Crystal record: In2Al2PBi3 (P3m1)

In2Al2PBi3 was modelled from In2Ga2PSb3 (P3m1; itself made from GaSb by substitution) by replacing Ga by Al, then replacing Sb by Bi.

Method
The geometry is from r2SCAN (our DFT code, 500 eV cutoff) under symmetry constraints. Values from PBEsol (our DFT code) and the machine-learned potential PET-MAD-S 1.6 follow a separate relaxation.

Computing times, on virtual CPUs of a shared AMD EPYC server
Method | k-points | One run
r2SCAN (our DFT code) | 6×6×2 | 36 s on 1 CPU
r2SCAN (VASP) | 6×6×2 | not given
PBEsol (our DFT code) | 6×6×2 | 23 s on 1 CPU
rSCAN (GPAW) | 6×6×2 | not given
HSE06 (our DFT code) | 5×5×2 | 68 s on 2 CPUs
CAM-B3LYP (our DFT code) | 5×5×2 | 98 s on 2 CPUs
PET-MAD-S 1.6 | n/a | under 1 s on 1 CPU
One run is the wall time to compute the 8-atom cell from scratch, at fixed geometry with those k-points, plus any analysis of its bands, orbitals and charges, which differs between methods. Semilocal runs correct the energies, forces and stresses of HSE06 (our DFT code) and CAM-B3LYP (our DFT code) for a coarse k-mesh, and a single run's time leaves them out.

The formation energy's elemental references include orthorhombic P.

Properties
Property | Method and value
Formation energy (eV/atom) | r2SCAN gives −0.082, PBEsol gives 0.046, PET-MAD-S 1.6 gives −0.083
Volume per atom (Å³) | r2SCAN gives 31.96, PBEsol gives 31.58, PET-MAD-S 1.6 gives 31.98
Bulk modulus (GPa) | PBEsol gives 44, PET-MAD-S 1.6 gives 45
Shear modulus (GPa) | PBEsol gives 19, PET-MAD-S 1.6 gives 21
Debye temperature from elasticity (K) | PBEsol gives 185, PET-MAD-S 1.6 gives 196

It has no band gap in r2SCAN. It has none in HSE06 either. CAM-B3LYP typically makes a semiconductor's gap 2.5 eV too wide. The hybrid CAM-B3LYP in our DFT code disagrees on the band gap, giving 1.36 eV. Local-orbital BLYP in the program SIESTA disagrees on the volume per atom, giving 35.68 Å³.

Stability
At 0 K, r2SCAN finds no imaginary vibration at the zone centre.

Structure
The crystal is trigonal (P3m1). Its primitive cell in extended XYZ format, in Å:
8
Lattice="4.4747 0 0 -2.2373 3.8752 0 0 0 14.7437" pbc="T T T"
P 0 2.583 10.057
Al 0 2.583 14.629
Al 0 2.583 7.675
In 2.237 1.292 3.825
In 2.237 1.292 10.779
Bi 2.237 1.292 6.718
Bi 0 2.583 2.638
Bi 2.237 1.292 13.709